Monoclinic MgCdHgSnO4 from first principles

MgCdHgSnO4 was built from MgCd2ZnO4 (Cm; itself made from ZnO by substitution) by replacing 50% of the Cd by Hg in an ordered pattern, then replacing Zn by Sn.

The geometry is from r2SCAN (our DFT code, 500 eV cutoff) under symmetry constraints. Values from the machine-learned potential PET-OMat-S follow a separate relaxation.

Computing times, on virtual CPUs of a shared AMD EPYC server
Method | k-points | One run
r2SCAN (our DFT code) | 12×12×6 | 4.4 min on 1 CPU
r2SCAN (VASP) | 12×12×6 | not given
mBEEF (VASP) | 12×12×6 | not given
r2SCAN (our DFT code, second run) | 12×12×6 | 2.5 min on 1 CPU
HSE06 (our DFT code) | 11×11×6 | 1.7 min on 12 CPUs
PET-OMat-S | n/a | under 1 s on 1 CPU
One run is the wall time to compute the 8-atom cell from scratch, at fixed geometry with those k-points, plus any analysis of its bands, orbitals and charges, which differs between methods.

A machine-learned potential finds that this structure, once disturbed, distorts and gains at least 33 meV per atom. The density of states is a broadened average over interpolated bands, and can be 20% or more from the value at the Fermi level itself.

The crystal is monoclinic (Cm). Its primitive cell in POSCAR format:
MgCdHgSnO4
1.0
5.9315 -1.7014 0.0744
5.9315 1.7014 0.0744
-0.9992 0 5.8946
O Mg Sn Hg Cd
4 1 1 1 1
Direct
0.6081 0.6081 0.0829
0.0435 0.0435 0.7311
0.8326 0.8326 0.9686
0.2736 0.2736 0.4231
0.7623 0.7623 0.2618
0.0081 0.0081 0.0532
0.4868 0.4868 0.4657
0.235 0.235 0.7635

Property | Method and value
Formation energy (eV/atom) | r2SCAN gives −1.381
Volume per atom (Å³) | r2SCAN gives 14.90, PET-OMat-S gives 15.70
Density of states at E_F (states/eV per atom) | r2SCAN gives 0.09

It has no band gap in r2SCAN. It has none in HSE06 either.

At 0 K, PET-OMat-S finds it unstable against strain.